Relaxed structures: GeSb2Te4

A uniaxial stress strained a sheet of GeSb2Te4 along a shortest lattice vector. Positive strain is tensile. The atoms and the rest of the lattice relaxed, so that the only stress is the imposed one.

A sheet of GeSb2Te4, -1% uniaxial strain along a shortest lattice vector, relaxed in PBE (ABINIT):
7
Lattice="4.2508 0 0 -2.1254 3.7263 0 0 0 23.4423" pbc="T T F"
Te 0 0.032 6.267
Sb 0 2.51 7.975
Te 2.125 1.251 10.013
Ge 0 0 11.721
Te 0 2.475 13.429
Sb 2.125 1.216 15.467
Te 2.125 3.694 17.176

A sheet of GeSb2Te4, +1% uniaxial strain along a shortest lattice vector, relaxed in PBE (ABINIT):
7
Lattice="4.3367 0 0 -2.1683 3.7093 0 0 0 23.4423" pbc="T T F"
Te 2.168 3.678 6.3
Sb 0 2.449 7.995
Te 2.168 1.228 10.021
Ge 0 0 11.721
Te 0 2.481 13.421
Sb 2.168 1.26 15.447
Te 0 0.031 17.142

A sheet of GeSb2Te4, +2% uniaxial strain along a shortest lattice vector, relaxed in PBE (ABINIT):
7
Lattice="4.3796 0 0 -2.1898 3.7027 0 0 0 23.4423" pbc="T T F"
Te 2.19 3.645 6.32
Sb 0 2.425 8.006
Te 2.19 1.219 10.026
Ge 0 0 11.721
Te 0 2.484 13.416
Sb 2.19 1.277 15.436
Te 0 0.057 17.123

A sheet of GeSb2Te4, +2% uniaxial strain along a shortest lattice vector, other dimensions held, relaxed in PBE (ABINIT):
7
Lattice="4.3796 0 0 -2.1898 3.7185 0 0 0 23.4423" pbc="T T F"
Te 2.19 3.672 6.33
Sb 0 2.444 8.013
Te 2.19 1.227 10.029
Ge 0 0 11.721
Te 0 2.491 13.413
Sb 2.19 1.274 15.429
Te 0 0.046 17.112
